NaLiSn2Br6 (R3)

The starting structure is a calculated one from the Alexandria database (agm004954821).

Our DFT code relaxed the cell in r2SCAN, with our DFT code's soft PAW datasets, plane waves to 500 eV, Gaussian smearing of 0.02 eV. That geometry also served for the hybrid HSE06 (VASP). A copy was also relaxed with PBEsol (our DFT code).

Computing times, on virtual CPUs of a shared AMD EPYC server
Method | k-points | One run
r2SCAN (our DFT code) | 4×4×4 | 53 s on 1 CPU
PBEsol (our DFT code) | 4×4×4 | 29 s on 1 CPU
r2SCAN+D3(BJ)-ATM (our DFT code) | 4×4×4 | 36 s on 1 CPU
mTASK (VASP) | 4×4×4 | not given
DD-RSH-CAM (our DFT code) | 3×3×3 | 2.2 min on 1 CPU
HSE06 (VASP) | 3×3×3 | not given
One run is the wall time to compute the 10-atom cell from scratch, at fixed geometry with those k-points, plus any analysis of its bands, orbitals and charges, which differs between methods. One run of DD-RSH-CAM (our DFT code) leaves out the run for its permittivity.

The formation energy's elemental references include the Br2 molecule.

Property | Method and value
Band gap (eV) | r2SCAN gives 3.17, HSE06 gives 3.60, PBEsol gives 2.28
Formation energy (eV/atom) | r2SCAN gives −1.300, PBEsol gives −1.201
Volume per atom (Å³) | r2SCAN gives 32.46, PBEsol gives 30.31
Mean static permittivity | r2SCAN gives 11.3, PBEsol gives 23.4

In r2SCAN the gap is indirect; the valence edge is mainly Br p and Sn s; the conduction edge is mainly Sn p.

At 0 K, r2SCAN finds no imaginary vibration at the zone centre.

The crystal is trigonal (R3). Its primitive cell in JSON:
{"lattice_angstrom": [[3.7466, 2.1631, 6.6758], [-3.7466, 2.1631, 6.6758], [0.0, -4.3262, 6.6758]], "species": ["Li", "Na", "Br", "Br", "Br", "Br", "Br", "Br", "Sn", "Sn"], "fractional": [[0.5012, 0.5012, 0.5012], [0.0021, 0.0021, 0.0021], [0.7793, 0.1588, 0.3675], [0.1588, 0.3675, 0.7793], [0.3675, 0.7793, 0.1588], [0.6389, 0.2918, 0.8608], [0.2918, 0.8608, 0.6389], [0.8608, 0.6389, 0.2918], [0.6843, 0.6843, 0.6843], [0.1859, 0.1859, 0.1859]]}